Relaxed structures: Ge9Si

In Ge9Si, one Si atom in 4 was replaced by Al, P or As. All runs used one cell of 40 atoms, in which the atoms and the lattice relaxed.

Al substituting for Si in Ge9Si (R3m), 1 in 4, relaxed in PBEsol:
{"group": "R3m", "cell": {"a": 7.995, "c": 49.05}, "sites": [["Al", "3a", 0, 0, 0.0002], ["Ge", "3a", 0, 0, 0.1493], ["Ge", "3a", 0, 0, 0.1992], ["Ge", "3a", 0, 0, 0.3487], ["Ge", "3a", 0, 0, 0.3989], ["Ge", "3a", 0, 0, 0.5511], ["Ge", "3a", 0, 0, 0.6011], ["Ge", "3a", 0, 0, 0.7508], ["Ge", "3a", 0, 0, 0.8006], ["Ge", "3a", 0, 0, 0.9503], ["Ge", "9b", 0.0002, 0.5001, 0.7492], ["Ge", "9b", 0.0003, 0.5001, 0.6002], ["Ge", "9b", 0.0007, 0.5003, 0.2004], ["Ge", "9b", 0.0009, 0.5004, 0.9513], ["Ge", "9b", 0.0015, 0.5007, 0.1503], ["Ge", "9b", 0.0028, 0.5014, 0.3492], ["Ge", "9b", 0.0038, 0.5019, 0.3992], ["Ge", "9b", 0.1671, 0.3342, 0.1326], ["Ge", "9b", 0.168, 0.336, 0.8836], ["Si", "9b", 0.1684, 0.3369, 0.3339]]}

P substituting for Si in Ge9Si (R3m), 1 in 4, relaxed in PBEsol:
{"group": "R3m", "cell": {"a": 8.024, "c": 48.689}, "sites": [["Ge", "3a", 0, 0, 0.049], ["Ge", "3a", 0, 0, 0.2005], ["Ge", "3a", 0, 0, 0.2513], ["Ge", "3a", 0, 0, 0.3997], ["Ge", "3a", 0, 0, 0.4501], ["Ge", "3a", 0, 0, 0.6003], ["Ge", "3a", 0, 0, 0.6508], ["Ge", "3a", 0, 0, 0.799], ["Ge", "3a", 0, 0, 0.8496], ["Ge", "9b", 0.0004, 0.5002, 0.7998], ["Ge", "9b", 0.0005, 0.5002, 0.2503], ["Ge", "9b", 0.0007, 0.5004, 0.8502], ["Ge", "9b", 0.0008, 0.5004, 0.399], ["Ge", "9b", 0.0011, 0.5005, 0.0494], ["Ge", "9b", 0.0025, 0.5012, 0.6005], ["Ge", "9b", 0.1669, 0.3338, 0.5331], ["Ge", "9b", 0.1675, 0.3351, 0.783], ["Ge", "9b", 0.1686, 0.3372, 0.9844], ["P", "3a", 0, 0, 0.9999], ["Si", "9b", 0.1678, 0.3355, 0.3337]]}

As substituting for Si in Ge9Si (R3m), 1 in 4, relaxed in PBEsol:
{"group": "R3m", "cell": {"a": 8.041, "c": 48.821}, "sites": [["As", "3a", 0, 0, 0.0002], ["Ge", "3a", 0, 0, 0.1499], ["Ge", "3a", 0, 0, 0.2003], ["Ge", "3a", 0, 0, 0.3493], ["Ge", "3a", 0, 0, 0.3997], ["Ge", "3a", 0, 0, 0.55], ["Ge", "3a", 0, 0, 0.6004], ["Ge", "3a", 0, 0, 0.7497], ["Ge", "3a", 0, 0, 0.8002], ["Ge", "3a", 0, 0, 0.9492], ["Ge", "9b", 0, 0.5, 0.2003], ["Ge", "9b", 0.0001, 0.5, 0.8001], ["Ge", "9b", 0.0001, 0.5, 0.1499], ["Ge", "9b", 0.0003, 0.5002, 0.55], ["Ge", "9b", 0.0127, 0.5063, 0.3496], ["Ge", "9b", 0.1669, 0.3338, 0.7333], ["Ge", "9b", 0.1671, 0.3341, 0.083], ["Ge", "9b", 0.1673, 0.3346, 0.2839], ["Ge", "9b", 0.1679, 0.3359, 0.9338], ["Si", "9b", 0.0023, 0.5012, 0.9996]]}
